Pb2HgSn2S5 (R-3m)

This crystal was built from Pb2CdSn2S5 (R-3m; itself made from PbS by substitution) by replacing Cd by Hg.

Our DFT code relaxed the cell in r2SCAN, with our DFT code's soft PAW datasets, plane waves to 500 eV, Gaussian smearing of 0.1 eV. That geometry also served for the hybrid HSE06 (our DFT code). A copy was also relaxed with PBEsol (our DFT code).

Computing times, on virtual CPUs of a shared AMD EPYC server
Method | k-points | One run
r2SCAN (our DFT code) | 9×9×9 | 2.8 min on 1 CPU
r2SCAN (VASP) | 9×9×9 | not given
PBEsol (our DFT code) | 9×9×9 | 86 s on 1 CPU
HSE06 (our DFT code) | 9×9×9 | 1.8 min on 16 CPUs
r2SCANh+SOC (our DFT code) | 5×5×5 | 2.8 min on 16 CPUs
One run is the wall time to compute the 10-atom cell from scratch, at fixed geometry with those k-points, plus any analysis of its bands, orbitals and charges, which differs between methods.

A machine-learned potential finds that this structure, once disturbed, distorts and gains at least 31 meV per atom. Spin-orbit coupling is left out of the properties listed below, though the crystal holds Hg and Pb. The formation energy's elemental references include the S8 molecule.

The crystal is trigonal (R-3m). Its primitive cell in extended XYZ format, in Å:
10
Lattice="2.0677 3.5813 0 -2.0677 3.5813 0 0 -2.3875 16.6027" pbc="T T T"
S 0 4.775 11.834
S 0 2.388 8.301
S 0 0 4.769
S 0 4.775 1.52
S 0 0 15.083
Hg 0 0 0
Sn 0 2.388 13.492
Sn 0 2.388 3.111
Pb 0 0 10.064
Pb 0 4.775 6.538

Sn has 6 S at 2.87 to 2.91 Å; Hg has 6 S at 2.83 Å; Pb has 6 S at 2.97 Å.

At 0 K, the machine-learned potential PET-OMat-S finds a vibration that is very soft or unstable.

Property | r2SCAN | HSE06 | PBEsol
Band gap (eV) | 0.35 | 0.68 | 0.18
Formation energy (eV/atom) | −0.454 | n/a | −0.423
Volume per atom (Å³) | 24.59 | n/a | 23.74
Harmonic-mean electron mass (m_e) | 0.265 | n/a | n/a
Harmonic-mean hole mass (m_e) | 0.39 | n/a | n/a

In r2SCAN the gap is indirect; the valence edge is mainly S p and Sn s; the conduction edge is mainly Hg s and Sn p.